Relaxed structures: Na3Ca2BiO6

Films of Na3Ca2BiO6 with (001) faces were cut to different thicknesses. Each has the bulk's composition, and bare surfaces. The in-plane lattice was held at the bulk's, and all atoms relaxed.

Na3Ca2BiO6 (Fddd), relaxed in HSE06 (VASP):
{"group": "Fddd", "origin": 2, "cell": {"a": 6.708, "b": 9.634, "c": 19.963}, "sites": [["Bi", "8a", 0.125, 0.125, 0.125], ["Ca", "16g", 0.125, 0.125, 0.2944], ["Na", "8b", 0.125, 0.125, 0.625], ["Na", "16g", 0.125, 0.125, 0.4615], ["O", "16f", 0.125, 0.3448, 0.125], ["O", "32h", 0.0973, 0.3707, 0.2988]]}

Na3Ca2BiO6 (Fddd), relaxed in PBEsol (VASP):
{"group": "Fddd", "origin": 2, "cell": {"a": 6.708, "b": 9.604, "c": 19.923}, "sites": [["Bi", "8a", 0.125, 0.125, 0.125], ["Ca", "16g", 0.125, 0.125, 0.2945], ["Na", "8b", 0.125, 0.125, 0.625], ["Na", "16g", 0.125, 0.125, 0.4618], ["O", "16f", 0.125, 0.3482, 0.125], ["O", "32h", 0.0994, 0.3703, 0.2977]]}

The (001) surface of Na3Ca2BiO6 (Fddd), 5.0 Å film, relaxed in HSE06 (VASP):
12
Lattice="5.87 -0.0087 0 -2.0279 5.5086 0 0 0 16.46" pbc="T T F"
Na 1.921 2.75 6.621
Ca 0 0 6.757
O 4.098 1.46 6.765
O -0.256 4.04 6.765
Na 2.935 -0.004 8.23
O 0.814 1.477 8.23
Bi -1.014 2.754 8.23
O 3.028 4.022 8.23
O 3.91 1.591 9.695
Ca 1.921 2.75 9.703
O -0.067 3.909 9.695
Na 0 0 9.839

The (001) surface of Na3Ca2BiO6 (Fddd), 5.0 Å film, relaxed in PBEsol (VASP):
12
Lattice="5.8575 -0.0003 0 -2.0158 5.4997 0 0 0 16.46" pbc="T T F"
Na 1.921 2.75 6.602
O 4.085 1.451 6.748
O -0.244 4.049 6.748
Ca 0 0 6.767
Na 2.929 0 8.23
O 0.839 1.46 8.23
Bi -1.008 2.75 8.23
O 3.003 4.039 8.23
O 3.893 1.585 9.712
Ca 1.921 2.75 9.693
O -0.051 3.914 9.712
Na 0 0 9.858

The (001) surface of Na3Ca2BiO6 (Fddd), 5.0 Å film, relaxed in r2SCAN (VASP):
12
Lattice="5.8546 -0.0052 0 -2.0194 5.4954 0 0 0 16.46" pbc="T T F"
Na 1.918 2.745 6.628
Ca 0 0 6.736
O 4.065 1.453 6.752
O -0.23 4.037 6.752
Na 2.927 -0.003 8.23
O 0.832 1.461 8.23
Bi -1.01 2.748 8.23
O 3.003 4.029 8.23
O 3.902 1.567 9.708
Ca 1.918 2.745 9.724
O -0.067 3.923 9.708
Na 0 0 9.832

The (001) surface of Na3Ca2BiO6 (Fddd), 10.0 Å film, relaxed in HSE06 (VASP):
24
Lattice="5.87 -0.0087 0 -2.0279 5.5086 0 0 0 21.4408" pbc="T T F"
Na 1.921 2.75 6.644
Ca 0 0 6.766
O 4.068 1.442 6.762
O -0.226 4.058 6.762
Na 2.935 -0.004 8.209
O 0.77 1.516 8.195
Bi -1.014 2.754 8.174
O 3.072 3.984 8.195
O 3.981 1.568 9.743
O -0.139 3.932 9.743
Ca 1.921 2.75 9.849
Na 0 0 9.984
Na 2.935 -0.004 11.457
Ca -1.014 2.754 11.592
O 1.046 1.572 11.698
O 2.796 3.928 11.698
Na 0 0 13.232
O 3.705 1.512 13.246
O 0.137 3.988 13.246
Bi 1.921 2.75 13.267
Ca 2.935 -0.004 14.675
O 1.133 1.446 14.678
O 2.709 4.054 14.678
Na -1.014 2.754 14.797

The (001) surface of Na3Ca2BiO6 (Fddd), 10.0 Å film, relaxed in PBEsol (VASP):
24
Lattice="5.8575 -0.0003 0 -2.0158 5.4997 0 0 0 21.4408" pbc="T T F"
Na 1.921 2.75 6.635
Ca 0 0 6.777
O 4.053 1.433 6.753
O -0.211 4.066 6.753
Na 2.929 0 8.22
O 0.794 1.495 8.203
Bi -1.008 2.75 8.18
O 3.047 4.004 8.203
O 3.963 1.563 9.769
Ca 1.921 2.75 9.849
O -0.122 3.937 9.769
Na 0 0 9.994
Na 2.929 0 11.447
Ca -1.008 2.75 11.592
O 1.035 1.563 11.672
O 2.807 3.937 11.672
Na 0 0 13.22
O 3.723 1.495 13.238
O 0.119 4.004 13.238
Bi 1.921 2.75 13.261
Ca 2.929 0 14.664
O 1.124 1.433 14.687
O 2.717 4.066 14.687
Na -1.008 2.75 14.805

The (001) surface of Na3Ca2BiO6 (Fddd), 10.0 Å film, relaxed in r2SCAN (VASP):
24
Lattice="5.8546 -0.0052 0 -2.0194 5.4954 0 0 0 21.4408" pbc="T T F"
Na 1.918 2.745 6.645
Ca 0 0 6.744
O 4.034 1.436 6.755
O -0.199 4.054 6.755
Na 2.927 -0.003 8.224
O 0.787 1.494 8.198
Bi -1.01 2.748 8.178
O 3.048 3.997 8.198
O 3.966 1.546 9.76
Ca 1.918 2.745 9.847
O -0.131 3.945 9.76
Na 0 0 9.99
Na 2.927 -0.003 11.451
Ca -1.01 2.748 11.593
O 1.039 1.548 11.68
O 2.797 3.942 11.68
Na 0 0 13.216
O 3.715 1.491 13.243
O 0.121 3.999 13.243
Bi 1.918 2.745 13.263
Ca 2.927 -0.003 14.697
O 1.107 1.439 14.686
O 2.729 4.051 14.686
Na -1.01 2.748 14.796

The (001) surface of Na3Ca2BiO6 (Fddd), 14.9 Å film, relaxed in HSE06 (VASP):
36
Lattice="5.87 -0.0087 0 -2.0279 5.5086 0 0 0 26.4216" pbc="T T F"
Na 1.921 2.75 6.644
Ca 0 0 6.767
O 4.067 1.442 6.766
O -0.225 4.058 6.766
Na 2.935 -0.004 8.216
O 0.772 1.515 8.196
Bi -1.014 2.754 8.176
O 3.07 3.985 8.196
O 3.979 1.572 9.743
O -0.137 3.928 9.743
Ca 1.921 2.75 9.838
Na 0 0 9.979
Na 2.935 -0.004 11.487
Ca -1.014 2.754 11.595
O 1.035 1.546 11.689
O 2.807 3.954 11.689
Na 0 0 13.211
O 3.655 1.539 13.211
Bi 1.921 2.75 13.211
O 0.187 3.961 13.211
O 1.096 1.504 14.733
O 2.746 3.996 14.733
Ca 2.935 -0.004 14.826
Na -1.014 2.754 14.935
Na 0 0 16.443
Ca 1.921 2.75 16.583
O 3.736 1.223 16.678
O 0.107 4.276 16.678
Bi 2.935 -0.004 18.245
O 1.157 1.246 18.226
Na -1.014 2.754 18.205
O 2.685 4.254 18.226
Ca 0 0 19.655
O 3.888 1.185 19.656
O -0.046 4.315 19.656
Na 1.921 2.75 19.778

The (001) surface of Na3Ca2BiO6 (Fddd), 14.9 Å film, relaxed in PBEsol (VASP):
36
Lattice="5.8575 -0.0003 0 -2.0158 5.4997 0 0 0 26.4216" pbc="T T F"
Na 1.921 2.75 6.631
Ca 0 0 6.773
O 4.053 1.433 6.752
O -0.212 4.067 6.752
Na 2.929 0 8.223
O 0.797 1.495 8.199
Bi -1.008 2.75 8.178
O 3.045 4.005 8.199
O 3.961 1.567 9.766
Ca 1.921 2.75 9.839
O -0.119 3.932 9.766
Na 0 0 9.986
Na 2.929 0 11.479
Ca -1.008 2.75 11.596
O 1.025 1.537 11.668
O 2.817 3.962 11.668
Na 0 0 13.211
O 3.675 1.524 13.211
Bi 1.921 2.75 13.211
O 0.167 3.975 13.211
Ca 2.929 0 14.825
O 1.091 1.491 14.753
O 2.751 4.008 14.753
Na -1.008 2.75 14.943
Na 0 0 16.436
Ca 1.921 2.75 16.583
O 3.733 1.241 16.655
O 0.108 4.258 16.655
Bi 2.929 0 18.244
O 1.129 1.262 18.223
Na -1.008 2.75 18.199
O 2.712 4.237 18.223
Ca 0 0 19.648
O 3.891 1.201 19.67
O -0.05 4.299 19.67
Na 1.921 2.75 19.791

The (001) surface of Na3Ca2BiO6 (Fddd), 14.9 Å film, relaxed in r2SCAN (VASP):
36
Lattice="5.8546 -0.0052 0 -2.0194 5.4954 0 0 0 26.4216" pbc="T T F"
Na 1.918 2.745 6.639
Ca 0 0 6.734
O 4.035 1.437 6.746
O -0.199 4.054 6.746
Na 2.927 -0.003 8.219
O 0.789 1.493 8.189
Bi -1.01 2.748 8.17
O 3.046 3.997 8.189
O 3.964 1.55 9.752
Ca 1.918 2.745 9.834
O -0.128 3.94 9.752
Na 0 0 9.977
Na 2.927 -0.003 11.475
Ca -1.01 2.748 11.593
O 1.03 1.524 11.673
O 2.806 3.966 11.673
Na 0 0 13.211
O 3.669 1.522 13.211
Bi 1.918 2.745 13.211
O 0.167 3.968 13.211
O 1.076 1.491 14.748
O 2.759 3.999 14.748
Ca 2.927 -0.003 14.828
Na -1.01 2.748 14.947
Na 0 0 16.445
Ca 1.918 2.745 16.587
O 3.744 1.235 16.669
O 0.091 4.255 16.669
O 1.13 1.254 18.232
Na -1.01 2.748 18.202
O 2.705 4.236 18.232
Bi 2.927 -0.003 18.251
Ca 0 0 19.688
O 3.875 1.208 19.676
O -0.039 4.282 19.676
Na 1.918 2.745 19.782
